Monoclinic WMo3O12 from first principles

The starting structure is that of MoO3 (Pnma), with 1/4 of the Mo replaced by W in one ordered arrangement.

Method
Structure relaxed by rVV10 in our DFT code.

Computing times, on virtual CPUs of a shared Intel Xeon (Granite Rapids) server
Method | k-points | One run
rVV10 (our DFT code) | 7×7×2 | 90 s on 2 CPUs
r2SCAN (VASP) | 7×7×2 | not given
HSE06@PBE (GPAW) | 4×4×1 | not given
One run is the wall time to compute the 16-atom cell from scratch, at fixed geometry with those k-points, plus any analysis of its bands, orbitals and charges, which differs between methods.

The geometry comes from the rVV10 functional, which tends to make lattice constants too large, by up to about 3%.

Structure
The crystal is monoclinic (Pm). Its primitive cell in extended XYZ format, in Å:
16
Lattice="3.9066 0 -0.0023 0 3.7308 0 -0.0103 0 14.1537" pbc="T T T"
O 1.823 1.865 10.246
O 2.077 0 3.901
O 3.775 0 10.965
O 0.124 1.865 3.2
O 1.941 1.865 6.132
O 1.954 0 8.029
O 0.006 0 0.956
O 0.002 1.865 13.204
O 3.827 1.865 8.318
O 1.878 0 12.896
O 0.068 0 5.836
O 2.034 1.865 1.248
Mo 1.676 1.865 8.559
Mo 2.218 0 5.584
Mo 3.635 0 12.647
W 0.228 1.865 1.493

Mo has 5 O at 1.69 to 2.17 Å; W has 5 O at 1.71 to 2.12 Å.

Properties
Formation energy (eV/atom): rVV10 gives −2.130
Bulk modulus (GPa): rVV10 gives 61
Shear modulus (GPa): rVV10 gives 46

Stability
At 0 K, rVV10 finds no imaginary vibration at the zone centre.